Relaxed structures: GeSi4O10

One point defect at a time was put into GeSi4O10: O vacancy (site 1 of 3); O vacancy (site 2 of 3); Si vacancy. The perfect cell has 30 atoms. Its lattice was held, and the atoms relaxed.

GeSi4O10 (F222), relaxed in HSE06 (VASP):
{"group": "F222", "cell": {"a": 10.173, "b": 10.173, "c": 12.54}, "sites": [["Ge", "4a", 0, 0, 0], ["O", "8g", 0, 0, 0.2594], ["O", "8i", 0.25, 0.0672, 0.25], ["O", "8j", 0.0666, 0.25, 0.25], ["O", "16k", 0.0974, 0.0974, 0.0816], ["Si", "16k", 0.1041, 0.1043, 0.211]]}

GeSi4O10 (F222), relaxed in PBEsol (GPAW):
{"group": "F222", "cell": {"a": 10.254, "b": 10.254, "c": 12.631}, "sites": [["Ge", "4a", 0, 0, 0], ["O", "8g", 0, 0, 0.2598], ["O", "8i", 0.25, 0.0654, 0.25], ["O", "8j", 0.0652, 0.25, 0.25], ["O", "16k", 0.0994, 0.0994, 0.0804], ["Si", "16k", 0.1042, 0.1042, 0.2104]]}

GeSi4O10 (F222), relaxed in r2SCAN (VASP):
{"group": "F222", "cell": {"a": 10.179, "b": 10.179, "c": 12.562}, "sites": [["Ge", "4a", 0, 0, 0], ["O", "8g", 0, 0, 0.2591], ["O", "8i", 0.25, 0.0669, 0.25], ["O", "8j", 0.0666, 0.25, 0.25], ["O", "16k", 0.098, 0.098, 0.0815], ["Si", "16k", 0.1042, 0.1043, 0.2109]]}

A neutral O vacancy (site 1 of 3) in GeSi4O10 (F222), 30-atom cell, relaxed in HSE06 (VASP):
29
Lattice="3.5966 3.5966 -6.2702 3.5966 3.5966 6.2702 7.1932 -7.1932 0" pbc="T T T"
Ge 10.756 -3.371 -6.056
Si 10.815 -2.151 -3.719
Si 3.581 2.074 -3.629
O 9.459 -1.346 -3.364
O 7.188 -0.021 -3.318
O 4.896 1.276 -3.152
O 2.265 1.334 -3.079
O 3.636 3.591 -3.013
Si 5.697 -0.036 -2.683
Si 8.695 -0.048 -2.738
O 8.605 -0.088 -1.107
O 5.826 -0.043 -1.06
O 12.99 0.061 -0.953
O 1.35 0.143 -0.908
Ge 7.224 -0.023 -0.03
O 7.264 -1.414 1.012
O 7.146 1.37 1.022
O 7.148 5.836 1.034
Si 7.216 -1.512 2.638
Si 7.165 1.493 2.655
O 8.482 -4.875 3.057
O 5.898 -2.327 3.081
O 8.527 2.234 3.096
O 3.604 3.557 3.096
O 8.529 -2.269 3.172
O 7.151 -0.016 3.247
O 5.91 2.314 3.25
Si 9.295 -3.592 3.694
Si 5.089 3.624 3.747

A neutral O vacancy (site 1 of 3) in GeSi4O10 (F222), 30-atom cell, relaxed in PBEsol (GPAW):
29
Lattice="3.6252 3.6252 -6.3157 3.6252 3.6252 6.3157 7.2503 -7.2503 0" pbc="T T T"
Ge 10.836 -3.398 -6.095
Si 10.899 -2.167 -3.749
Si 3.599 2.092 -3.658
O 9.512 -1.374 -3.404
O 7.245 -0.009 -3.351
O 4.93 1.285 -3.176
O 2.257 1.374 -3.085
O 3.675 3.622 -3.022
Si 8.764 -0.051 -2.757
Si 5.742 -0.039 -2.697
O 8.703 -0.103 -1.107
O 5.848 -0.043 -1.053
O 1.382 0.129 -0.897
O 13.067 0.058 -0.947
Ge 7.287 -0.024 -0.033
O 7.33 -1.453 1.004
O 7.212 1.408 1.01
O 7.189 5.86 1.031
Si 7.278 -1.522 2.65
Si 7.229 1.508 2.665
O 8.551 -4.909 3.074
O 5.943 -2.342 3.101
O 8.621 2.229 3.118
O 3.634 3.58 3.11
O 8.617 -2.263 3.197
O 7.197 -0.013 3.273
O 5.964 2.341 3.267
Si 9.371 -3.614 3.727
Si 5.129 3.657 3.784

A neutral O vacancy (site 1 of 3) in GeSi4O10 (F222), 30-atom cell, relaxed in r2SCAN (VASP):
29
Lattice="3.5989 3.5989 -6.2809 3.5989 3.5989 6.2809 7.1979 -7.1979 0" pbc="T T T"
Ge 10.762 -3.37 -6.065
Si 10.821 -2.15 -3.718
Si 3.576 2.075 -3.635
O 9.455 -1.356 -3.37
O 7.192 -0.013 -3.321
O 4.887 1.266 -3.157
O 2.253 1.35 -3.075
O 3.646 3.594 -3.018
Si 5.699 -0.039 -2.685
Si 8.701 -0.049 -2.745
O 8.623 -0.094 -1.111
O 5.826 -0.042 -1.059
O 12.989 0.055 -0.954
O 1.358 0.123 -0.909
Ge 7.236 -0.023 -0.031
O 7.275 -1.423 1.011
O 7.161 1.38 1.019
O 7.144 5.833 1.036
Si 7.223 -1.512 2.64
Si 7.175 1.496 2.656
O 8.482 -4.87 3.066
O 5.907 -2.334 3.081
O 8.544 2.224 3.105
O 3.605 3.559 3.101
O 8.541 -2.259 3.18
O 7.145 -0.013 3.247
O 5.923 2.329 3.243
Si 9.301 -3.588 3.702
Si 5.092 3.629 3.753

A neutral O vacancy (site 2 of 3) in GeSi4O10 (F222), 30-atom cell, relaxed in HSE06 (VASP):
29
Lattice="3.5966 3.5966 -6.2702 3.5966 3.5966 6.2702 7.1932 -7.1932 0" pbc="T T T"
Ge 3.597 3.597 -6.204
Si 10.89 -2.083 -3.556
Si 3.496 2.083 -3.556
O 7.193 0 -3.262
O 9.56 -1.293 -3.085
O 4.826 1.293 -3.085
O 3.597 3.597 -2.96
Si 5.665 -0.024 -2.672
Si 8.721 0.024 -2.672
O 5.792 -0.102 -1.053
O 8.594 0.102 -1.053
O 1.371 -0.088 -1.003
O 13.016 0.088 -1.003
Ge 7.193 0 -0.031
O 7.32 -1.399 0.989
O 7.066 1.399 0.989
O 7.302 -5.794 1.089
O 7.084 5.794 1.089
Si 7.302 -1.512 2.613
Si 7.085 1.512 2.613
O 5.969 -2.304 3.07
O 8.662 -2.283 3.07
O 5.724 2.283 3.07
O 8.417 2.304 3.07
O 8.658 -4.908 3.163
O 7.193 0 3.21
O 5.728 4.908 3.163
Si 9.501 -3.577 3.628
Si 4.885 3.577 3.628

A neutral O vacancy (site 2 of 3) in GeSi4O10 (F222), 30-atom cell, relaxed in PBEsol (GPAW):
29
Lattice="3.6252 3.6252 -6.3157 3.6252 3.6252 6.3157 7.2503 -7.2503 0" pbc="T T T"
Ge 3.625 3.625 -6.23
Si 10.985 -2.099 -3.568
Si 3.516 2.099 -3.568
O 7.25 0 -3.308
O 9.628 -1.314 -3.1
O 4.873 1.314 -3.1
O 3.625 3.625 -2.957
Si 5.71 -0.033 -2.702
Si 8.791 0.033 -2.702
O 5.814 -0.147 -1.064
O 8.686 0.147 -1.064
O 1.405 -0.123 -0.981
O 13.095 0.123 -0.981
Ge 7.25 0 -0.048
O 7.42 -1.434 0.965
O 7.08 1.434 0.965
O 7.393 -5.815 1.102
O 7.108 5.815 1.102
Si 7.371 -1.524 2.609
Si 7.129 1.524 2.609
O 6.012 -2.316 3.052
O 8.746 -2.292 3.092
O 5.754 2.292 3.092
O 8.489 2.316 3.052
O 8.738 -4.954 3.221
O 7.25 0 3.221
O 5.762 4.954 3.221
Si 9.585 -3.599 3.677
Si 4.916 3.599 3.677

A neutral O vacancy (site 2 of 3) in GeSi4O10 (F222), 30-atom cell, relaxed in r2SCAN (VASP):
29
Lattice="3.5989 3.5989 -6.2809 3.5989 3.5989 6.2809 7.1979 -7.1979 0" pbc="T T T"
Ge 3.599 3.599 -6.208
Si 10.899 -2.084 -3.557
Si 3.497 2.084 -3.557
O 7.198 0 -3.271
O 9.565 -1.295 -3.089
O 4.83 1.295 -3.089
O 3.599 3.599 -2.962
Si 5.669 -0.027 -2.681
Si 8.727 0.027 -2.681
O 5.789 -0.114 -1.059
O 8.607 0.114 -1.059
O 1.379 -0.096 -0.998
O 13.017 0.096 -0.998
Ge 7.198 0 -0.036
O 7.336 -1.408 0.984
O 7.06 1.408 0.984
O 7.315 -5.789 1.095
O 7.081 5.789 1.095
Si 7.308 -1.514 2.611
Si 7.088 1.514 2.611
O 5.971 -2.304 3.063
O 8.667 -2.284 3.078
O 5.729 2.284 3.078
O 8.424 2.304 3.063
O 8.663 -4.912 3.18
O 7.198 0 3.207
O 5.733 4.912 3.18
Si 9.507 -3.578 3.641
Si 4.889 3.578 3.641

A neutral Si vacancy in GeSi4O10 (F222), 30-atom cell, relaxed in HSE06 (VASP):
29
Lattice="3.5966 3.5966 -6.2702 3.5966 3.5966 6.2702 7.1932 -7.1932 0" pbc="T T T"
O 10.503 -2.243 -5.202
Si 3.703 1.858 -3.85
Si 10.672 -2.257 -3.58
O 5.302 -1.367 -3.353
O 12.023 -1.42 -3.196
O 7.4 0.136 -3.219
O 5.085 1.311 -3.246
O 3.428 3.342 -3.149
O 9.502 -1.372 -2.904
O 9.633 1.373 -2.912
Si 5.88 0.007 -2.717
Si 8.83 0.041 -2.489
O 5.857 -0.023 -1.083
O 12.43 -0.131 -0.855
O 8.637 0.05 -0.877
Ge 13.982 0.028 -0.046
Ge 7.172 0.069 0.053
O 7.262 5.784 0.823
O 7.107 1.521 1.02
O 7.162 -1.285 1.143
O 6.266 4.114 2.419
Si 7.398 1.706 2.606
Si 7.264 -1.365 2.765
O 8.561 -2.271 3.178
O 7.245 0.205 3.28
O 6.467 2.953 3.276
O 3.51 3.315 3.661
Si 9.053 -3.7 3.788
O 4.154 4.009 4.768

A neutral Si vacancy in GeSi4O10 (F222), 30-atom cell, relaxed in PBEsol (GPAW):
29
Lattice="3.6252 3.6252 -6.3157 3.6252 3.6252 6.3157 7.2503 -7.2503 0" pbc="T T T"
O 10.554 -2.225 -5.244
Si 3.751 1.874 -3.889
Si 10.764 -2.272 -3.607
O 5.373 -1.385 -3.442
O 5.161 1.34 -3.282
O 12.143 -1.434 -3.247
O 7.48 0.133 -3.239
O 3.475 3.369 -3.17
O 9.593 -1.395 -2.879
O 9.719 1.397 -2.868
Si 5.934 -0.004 -2.753
Si 8.91 0.037 -2.467
O 5.861 -0.059 -1.1
O 12.491 -0.131 -0.861
O 8.712 0.034 -0.836
Ge 14.075 0.039 -0.048
Ge 7.192 0.056 0.059
O 7.314 5.809 0.806
O 7.106 1.552 1.013
O 7.159 -1.329 1.155
O 6.343 4.133 2.411
Si 7.463 1.725 2.609
Si 7.319 -1.373 2.794
O 8.65 -2.275 3.18
O 7.32 0.215 3.309
O 6.552 2.993 3.324
O 3.541 3.325 3.697
Si 9.123 -3.724 3.813
O 4.17 4.074 4.79

A neutral Si vacancy in GeSi4O10 (F222), 30-atom cell, relaxed in r2SCAN (VASP):
29
Lattice="3.5989 3.5989 -6.2809 3.5989 3.5989 6.2809 7.1979 -7.1979 0" pbc="T T T"
O 10.491 -2.231 -5.21
Si 3.708 1.862 -3.858
Si 10.676 -2.255 -3.587
O 5.309 -1.357 -3.391
O 5.093 1.319 -3.252
O 12.036 -1.422 -3.215
O 7.414 0.143 -3.215
O 3.432 3.347 -3.157
O 9.514 -1.372 -2.892
O 9.656 1.374 -2.889
Si 5.887 0.007 -2.729
Si 8.841 0.044 -2.476
O 5.845 -0.042 -1.093
O 12.429 -0.135 -0.866
O 8.641 0.05 -0.862
Ge 13.987 0.034 -0.05
Ge 7.159 0.063 0.057
O 7.268 5.784 0.82
O 7.081 1.525 1.024
O 7.148 -1.299 1.151
O 6.271 4.117 2.408
Si 7.403 1.708 2.608
Si 7.278 -1.369 2.774
O 8.584 -2.272 3.171
O 7.269 0.204 3.286
O 6.47 2.943 3.308
O 3.519 3.292 3.66
Si 9.065 -3.706 3.787
O 4.161 4.039 4.773
